Monoclinic La6N2Se3S from first principles

This crystal was built from La3PSe2 (Immm) by replacing 25% of the Se by S in an ordered pattern, then replacing P by N.

The geometry is from r2SCAN (our DFT code, 500 eV cutoff) under symmetry constraints. Values from the hybrid HSE06 (our DFT code), PBEsol (our DFT code) and the machine-learned potential PET-OMat-S follow a separate relaxation.

Computing times, on virtual CPUs of a shared AMD EPYC server
Method | k-points | One run
r2SCAN (our DFT code) | 5×5×5 | 2.8 min on 1 CPU
PBEsol (our DFT code) | 5×5×5 | 1.9 min on 1 CPU
r2SCAN+D4+SOC (our DFT code) | 5×5×5 | 3.2 min on 4 CPUs
r2SCAN-L (VASP) | 5×5×5 | not given
HSEsol (our DFT code) | 5×5×5 | 1.7 min on 6 CPUs
HSE06 (our DFT code) | 5×5×5 | 92 s on 8 CPUs
PET-OMat-S | n/a | under 1 s on 1 CPU
One run is the wall time to compute the 12-atom cell from scratch, at fixed geometry with those k-points, plus any analysis of its bands, orbitals and charges, which differs between methods.

The formation energy's elemental references include the S8 molecule. HSE06 tends to make a metal's bands too wide and its moments too large, so a GGA is often nearer to measurement. The density of states is a broadened average over interpolated bands, and can be 20% or more from the value at the Fermi level itself.

The crystal is monoclinic (C2). Its primitive cell in extended XYZ format, in Å:
12
Lattice="3.9498 5.8878 0 3.9435 -5.8836 0 -1.9749 -2.9439 -6.3356" pbc="T T T"
N 3.945 -2.941 -0.014
N 1.973 0.001 -6.303
S 3.945 -2.941 -4.097
Se -0.002 -2.943 -4.092
Se 5.92 0.003 -2.267
Se 1.973 0.001 -2.217
La 5.871 -2.966 -6.302
La 2.019 -2.915 -6.302
La 2.016 -2.948 -1.746
La 5.874 -2.933 -1.746
La 3.952 -5.83 -4.631
La 3.938 -0.051 -4.631

Property | r2SCAN | HSE06 | PBEsol | PET-OMat-S
Formation energy (eV/atom) | −1.981 | −1.886 | −1.788 | −1.756
Volume per atom (Å³) | 24.53 | 24.22 | 23.57 | 24.52
Bulk modulus (GPa) | n/a | n/a | 90 | 78
Density of states within 0.4 eV of E_F (states/eV per atom) | 0.43 | 0.34 | 0.43 | n/a
Shear modulus (GPa) | n/a | n/a | 46 | 42
Debye temperature from elasticity (K) | n/a | n/a | 304 | 292
Highest phonon at Γ (cm⁻¹) | 280 | n/a | 285 | 278

It has no band gap in r2SCAN, and the states at the Fermi level are mainly La d. It has none in HSEsol or HSE06 either.

At 0 K, r2SCAN finds no imaginary vibration at the zone centre.